Orthorhombic BaCa2Hg4 from first principles

This crystal was derived from BaSr2Ag4 (Immm) by replacing Ag by Hg, then replacing Sr by Ca.

The geometry is from r2SCAN (our DFT code, 500 eV cutoff) under symmetry constraints. Values from the hybrid HSE06 (our DFT code), PBEsol (our DFT code) and the machine-learned potential SevenNet-l3i5 follow a separate relaxation.

Computing times, on virtual CPUs of a shared AMD EPYC server
Method | k-points | One run
r2SCAN (our DFT code) | 9×9×9 | 3.2 min on 1 CPU
PBEsol (our DFT code) | 9×9×9 | 1.7 min on 1 CPU
MGGAC (VASP) | 9×9×9 | not given
r2SCAN+SOC (our DFT code) | 9×9×9 | 3.4 min on 6 CPUs
HSE06 (our DFT code) | 7×7×7 | 46 s on 12 CPUs
SevenNet-l3i5 | n/a | under 1 s on 1 CPU
One run is the wall time to compute the 7-atom cell from scratch, at fixed geometry with those k-points, plus any analysis of its bands, orbitals and charges, which differs between methods.

HSE06 tends to make a metal's bands too wide and its moments too large, so a GGA is often nearer to measurement. The density of states is a broadened average over interpolated bands, and can be 20% or more from the value at the Fermi level itself.

Formation energy (eV/atom): r2SCAN gives −0.561, HSE06 gives −0.529, PBEsol gives −0.565, SevenNet-l3i5 gives −0.513
Volume per atom (Å³): r2SCAN gives 29.72, HSE06 gives 30.75, PBEsol gives 28.42, SevenNet-l3i5 gives 31.87
Bulk modulus (GPa): SevenNet-l3i5 gives 29
Density of states at E_F (states/eV per atom): r2SCAN gives 0.69, HSE06 gives 0.65, PBEsol gives 0.71

It has no band gap in r2SCAN. It has none in HSE06 either.

At 0 K, SevenNet-l3i5 finds no imaginary vibration in a supercell of 56 atoms.

The crystal is orthorhombic (Immm). Its primitive cell in extended XYZ format, in Å:
7
Lattice="0 -4.0053 0 -4.9826 0 0 2.4913 2.0027 -10.4234" pbc="T T T"
Ca -2.491 0 -3.973
Ca 0 -2.003 -6.45
Hg -2.491 -2.003 -1.492
Hg 0 0 -8.931
Hg -2.491 0 -7.187
Hg 0 -2.003 -3.236
Ba 0 0 0